Trigonal NdFe12C6 from first principles

The starting structure is that of LaFe12B6 (R-3m), with La replaced by Nd, and B replaced by C.

VASP relaxed the atoms and the lattice in PBE, with PBE PAW potentials (C, Fe_pv, Nd_3), a 520 eV cutoff, Gaussian smearing of 0.1 eV and 5×5×5 k-points along the computed cell's own vectors. The spins are collinear and spin–orbit coupling is left out, so no moment has an orbital part. An atom's moment is the part within a sphere round it, so the atoms' moments needn't add up to the cell's. In a test, a search of spin orders like the one below ended with antiparallel spins for three in four known antiferromagnets, and with parallel ones for seven in eight ferromagnets.

Computing times, on virtual CPUs of a shared Intel Xeon server
Method | k-points | Work | Runs | Total CPU time
PBE (VASP) | 5×5×5 | 1 cell of 19 atoms, relaxed | 5 | 6.3 h
A total includes any relaxation, mostly from another method's geometry, and further runs for band edges, spin states, other properties or references, whose cells and meshes can differ.

The 4f electrons of Nd are frozen in the core, as in Nd³⁺, so no computed moment includes theirs. By Hund's rules the free ion has 3.27 μB, from spin and orbit together, and a crystal's field can lower that. The PBE formation energy is against the pure elements, each relaxed by the same method, and has no fitted corrections. In a test on known compounds, such values lay typically 0.05 eV per atom from measured enthalpies, and over 0.18 in one case of ten. It doesn't show whether the crystal is stable against other compounds.

The crystal is trigonal (R-3m). Its 19-atom cell in fractional coordinates:
a, b, c = 5.848, 5.848, 5.848 Å; α, β, γ = 103.28°, 103.28°, 103.28°
C 0.3342 0.7702 0.7702
C 0.7702 0.7702 0.3342
C 0.7702 0.3342 0.7702
C 0.6658 0.2298 0.2298
C 0.2298 0.2298 0.6658
C 0.2298 0.6658 0.2298
Fe 0.8647 0.1353 0.5
Fe 0.1353 0.5 0.8647
Fe 0.5 0.8647 0.1353
Fe 0.8647 0.5 0.1353
Fe 0.5 0.1353 0.8647
Fe 0.1353 0.8647 0.5
Fe 0.812 0.5404 0.5404
Fe 0.5404 0.5404 0.812
Fe 0.5404 0.812 0.5404
Fe 0.188 0.4596 0.4596
Fe 0.4596 0.4596 0.188
Fe 0.4596 0.188 0.4596
Nd 0 0 0

Spin moments in μB, without the 4f electrons of Nd, in the same order of atoms:
PBE: 0.00 0.00 0.00 0.00 0.00 0.00 0.00 0.00 0.00 0.00 0.00 0.00 0.00 0.00 0.00 0.00 0.00 0.00 0.00

Property | Method and value
Net spin moment of the 19-atom cell, without the 4f electrons of Nd | PBE gives 0.00 μB
Formation energy | PBE gives 0.012 eV/atom
Volume | PBE gives 9.52 Å³ per atom

In PBE the state given has no atom with a moment of 0.1 μB or more, and no gap or one of under 0.1 eV. Its spins started with sizes of 3 μB on Fe. The crystal was first relaxed from a start with parallel spins, and two other patterns of signs were then tried at that geometry. The first state is the one given. The nearest other had antiparallel spins that cancel, and lay within 1 meV per atom of Fe of it, above or below. So small a difference leaves the true order open. The relaxation kept the symmetry of the atoms and their starting spins. Any distortions of under 0.02 Å were then averaged out.